Crystal record: LaAuCuPt (Cmc21)

LaAuCuPt was modelled from LaAuCu2 (Amm2) by relaxing it anew from a structure of space group Cmcm, then replacing 50% of the Cu by Pt in an ordered pattern.

Method
VASP relaxed the cell in r2SCAN, with PBE PAW potentials (Cu, La, Pt, Au), a 500 eV cutoff, Gaussian smearing of 0.1 eV. That geometry also served for TM (VASP). A copy was also relaxed with PBEsol (GPAW) and the machine-learned potential PET-MAD-S 1.6.

Computing times, on virtual CPUs of a shared Intel Xeon server
Method | k-points | One run
r2SCAN (VASP) | 9×9×6 | not given
r2SCAN (GPAW) | 9×9×6 | 45 min on 8 CPUs
PBEsol (GPAW) | 9×9×6 | 17 min on 8 CPUs
TM (VASP) | 9×9×6 | not given
PET-MAD-S 1.6 | n/a | under 1 s on 1 CPU
One run is the wall time to compute the 8-atom cell from scratch, at fixed geometry with those k-points, plus any analysis of its bands, orbitals and charges, which differs between methods.

TM is Tao and Mo's meta-GGA, which comes from an expansion of the density matrix. The density of states is a broadened average over interpolated bands, and can be 20% or more from the value at the Fermi level itself.

Structure
{"space_group": "Cmc21 (No. 36)", "abc_angstrom": [4.38, 10.746, 6.847], "angles": [90, 90, 90], "sites": [["Pt", "4a", 0, 0.5887, 0.4387], ["Cu", "4a", 0, 0.6318, 0.0677], ["La", "4a", 0, 0.0854, 0.743], ["Au", "4a", 0, 0.2093, 0.2507]]}

Properties
Formation energy (eV/atom): r2SCAN gives −0.716, PBEsol gives −0.602, PET-MAD-S 1.6 gives −0.678
Volume per atom (Å³): r2SCAN gives 20.14, PBEsol gives 19.52, PET-MAD-S 1.6 gives 20.09
Bulk modulus (GPa): PET-MAD-S 1.6 gives 93
Density of states within 0.4 eV of E_F (states/eV per atom): r2SCAN gives 0.36, PBEsol gives 0.41, TM gives 0.40

It has no band gap in r2SCAN.

Stability
At 0 K, PET-MAD-S 1.6 finds no imaginary vibration in a supercell of 64 atoms. Its r2SCAN energy of mixing from LaAuCu2 and LaAuPt2 in the Cmcm structure is −104 meV/atom.